Monoclinic Au3SnSb from first principles

This crystal was built from Au3InBi (P2/m; itself made from Au3In2 by substitution) by replacing Bi by Sb, then replacing In by Sn.

How was it computed?
The geometry is from PBEsol (VASP, 450 eV cutoff) under symmetry constraints. Values from the machine-learned potential PET-OMat-S follow a separate relaxation.

Computing times, on virtual CPUs of a shared server
Method | k-points | One run
PBEsol (VASP) | 6×7×4 | 4.7 min on 2 CPUs
PET-OMat-S | n/a | under 1 s on 1 CPU
One run is the wall time to compute the 10-atom cell from scratch, at fixed geometry with those k-points, plus any analysis of its bands, orbitals and charges, which differs between methods.

A machine-learned potential finds that this structure, once disturbed, distorts and gains at least 8 meV per atom. The density of states is a broadened average over interpolated bands, and can be 20% or more from the value at the Fermi level itself.

Where are the atoms?
data_Au3SnSb
_symmetry_space_group_name_H-M 'P2/m'
_symmetry_Int_Tables_number 10
_cell_length_a 5.729
_cell_length_b 4.642
_cell_length_c 8.581
_cell_angle_alpha 90
_cell_angle_beta 97.4
_cell_angle_gamma 90
loop_
_atom_site_label
_atom_site_fract_x
_atom_site_fract_y
_atom_site_fract_z
Sn1 0.7253 0.5 0.1984
Au1 0.2359 0.5 0.1211
Au2 0 0 0
Au3 0.2214 0 0.626
Au4 0 0.5 0.5
Sb1 0.2874 0 0.2984

What does the calculation predict?
Method | Formation energy (eV/atom) | Volume per atom (Å³) | Density of states at E_F (states/eV per atom)
PBEsol | −0.052 | 22.63 | 0.34
PET-OMat-S | −0.081 | 24.06 | n/a

It has no band gap in PBEsol.

What is known of its stability?
At 0 K, PET-OMat-S finds almost no stiffness against one strain.